Relaxed structures: LaMnAs

Films of LaMnAs with (100) faces were cut to different thicknesses. Each has the bulk's composition, and bare surfaces. Indices refer to the conventional cell of the ordered crystal (P4/nmm). The in-plane lattice was held at the bulk's, and all atoms relaxed.

The (100) surface of LaMnAs (P4/nmm), 4.0 Å film, spin-polarized, relaxed in PBEsol:
6
Lattice="3.9976 0 0 0 7.474 0 0 0 14.9943" pbc="T T F"
La 0 2.132 6.444
As 0 5.911 6.38
Mn 1.999 7.244 6.96
Mn 0 0.23 8.035
La 1.999 5.342 8.55
As 1.999 1.563 8.614

The (100) surface of LaMnAs (P4/nmm), 6.0 Å film, spin-polarized, relaxed in PBEsol:
9
Lattice="3.9976 0 0 0 7.474 0 0 0 16.9886" pbc="T T F"
La 0 1.864 6.153
As 0 6.28 6.486
Mn 1.999 0 7.106
Mn 0 0.234 8.494
As 1.999 1.92 8.494
La 1.999 5.05 8.494
Mn 1.999 0 9.882
As 0 6.28 10.503
La 0 1.864 10.836

The (100) surface of LaMnAs (P4/nmm), 8.0 Å film, spin-polarized, relaxed in PBEsol:
12
Lattice="3.9976 0 0 0 7.474 0 0 0 18.983" pbc="T T F"
La 0 1.857 6.373
As 0 6.336 6.477
Mn 1.999 7.414 7.194
La 1.999 4.882 8.201
Mn 0 0.1 8.698
As 1.999 1.746 8.691
As 0 5.728 10.292
Mn 1.999 7.374 10.285
La 0 2.592 10.782
Mn 0 0.06 11.789
As 1.999 1.138 12.506
La 1.999 5.617 12.61

The (100) surface of LaMnAs (P4/nmm), 10.0 Å film, spin-polarized, relaxed in PBEsol:
15
Lattice="3.9976 0 0 0 7.474 0 0 0 20.9773" pbc="T T F"
La 0 1.821 6.275
As 0 6.259 6.463
Mn 1.999 7.372 7.088
La 1.999 5.02 8.369
Mn 0 0.135 8.645
As 1.999 1.685 8.587
Mn 1.999 0.07 10.489
La 0 2.72 10.489
As 0 6.014 10.489
Mn 0 0.135 12.333
As 1.999 1.685 12.39
La 1.999 5.02 12.608
Mn 1.999 7.372 13.889
As 0 6.259 14.514
La 0 1.821 14.702
